Relaxed structures: KZnSb

In KZnSb, every Zn atom was replaced by Be, Mg or Cd. Each began in the structure of KZnSb, and the atoms and the lattice relaxed within its symmetry.

KZnSb (P63mc), unstable to distortion according to a learned potential, relaxed in LDA (CP2K):
{"group": "P6_3mc", "cell": {"a": 4.467, "c": 11.415}, "sites": [["K", "2b", "1/3", "2/3", 0.0213], ["Sb", "2b", "1/3", "2/3", 0.7251], ["Zn", "2a", 0, 0, 0.2381]]}

KMgSb (P63mc), relaxed in PBEsol (VASP):
{"group": "P6_3mc", "cell": {"a": 4.803, "c": 11.652}, "sites": [["K", "2b", "1/3", "2/3", 0.0221], ["Mg", "2a", 0, 0, 0.2438], ["Sb", "2b", "1/3", "2/3", 0.7186]]}

KCdSb (P63mc), relaxed in LDA (CP2K):
{"group": "P6_3mc", "cell": {"a": 4.744, "c": 11.266}, "sites": [["Cd", "2a", 0, 0, 0.2453], ["K", "2b", "1/3", "2/3", 0.0218], ["Sb", "2b", "1/3", "2/3", 0.7174]]}

KCdSb (P63mc), held on the lattice of KZnSb, relaxed in PBEsol (VASP):
{"group": "P6_3mc", "cell": {"a": 4.513, "c": 11.703}, "sites": [["Cd", "2a", 0, 0, 0.2579], ["K", "2b", "1/3", "2/3", 0.0136], ["Sb", "2b", "1/3", "2/3", 0.713]]}
